Hexagonal LiNi5 from first principles

LiNi5 was derived from MgNi5 (P-62m) by replacing Mg by Li.

Structure relaxed by PBEsol in the program VASP. Relaxed separately: the machine-learned potential MACE-MPA-0.

Computing times, on virtual CPUs of a shared Intel Xeon server
Method | k-points | One run
PBEsol (VASP) | 10×10×9 | not given
MS-PBEl (VASP) | 10×10×9 | not given
r2SCAN (GPAW) | 10×10×9 | 5.6 min on 8 CPUs
MACE-MPA-0 | n/a | under 1 s on 1 CPU
PBEsol+DMFT (w2dynamics) | 16×18×18 | not given
One run is the wall time to compute the 6-atom cell from scratch, at fixed geometry with those k-points, plus any analysis of its bands, orbitals and charges, which differs between methods. DMFT's k-points and times are for primitive cells, which can have fewer atoms, and one run covers its bands and all the iterations of its loop.

The anisotropy is the energy with the spins across an axis, as a mean over such directions, less that with them along it. Here that axis is the crystal's main axis of symmetry. It is the spin-orbit part alone, with no dipolar or shape energy, for a perfectly ordered crystal at 0 K, from the magnetic force theorem on a finer k-mesh than the one listed (in the first method, 18×18×16). In tests on 17 metals, PBEsol gave the measured sign for 16, but came within a factor of two for only 10. Bulk LiNi5 was computed with parallel spins. At its relaxed geometry under PBEsol, the lower of two antiparallel starts ends about 25 meV per magnetic atom higher, and no other order was tried.

The crystal is hexagonal (P-62m). Its primitive cell in JSON:
{"lattice_angstrom": [[4.2474, 0.0, 0.0], [-2.1237, 3.6784, 0.0], [0.0, 0.0, 4.0014]], "species": ["Li", "Ni", "Ni", "Ni", "Ni", "Ni"], "fractional": [[0.0, 0.0, 0.0], [0.3333, 0.6667, 0.0], [0.6667, 0.3333, 0.0], [0.3424, 0.0, 0.5], [0.6576, 0.6576, 0.5], [0.0, 0.3424, 0.5]]}

Property | Method and value
Formation energy (eV/atom) | PBEsol gives 0.037, MACE-MPA-0 gives 0.016
Spin moment per atom (μB) | PBEsol gives 0.41
Volume per atom (Å³) | PBEsol gives 10.42, MACE-MPA-0 gives 10.98
Magnetocrystalline anisotropy (positive for an easy axis), in meV/atom | PBEsol gives 0.071

It has no band gap in PBEsol, and the states at the Fermi level are mainly Ni d. Dynamical mean-field theory (PBEsol+DMFT in w2dynamics; U = 8.5 eV and J = 0.93 eV on Ni d) describes the paramagnet at 600 K. Such results depend on U and J. The paramagnet is a Fermi liquid. It has a mass enhancement of 2.3 and no large unscreened d moment.

At 0 K, MACE-MPA-0 finds no imaginary vibration in a supercell of 48 atoms. In PBEsol it is unstable against its elements.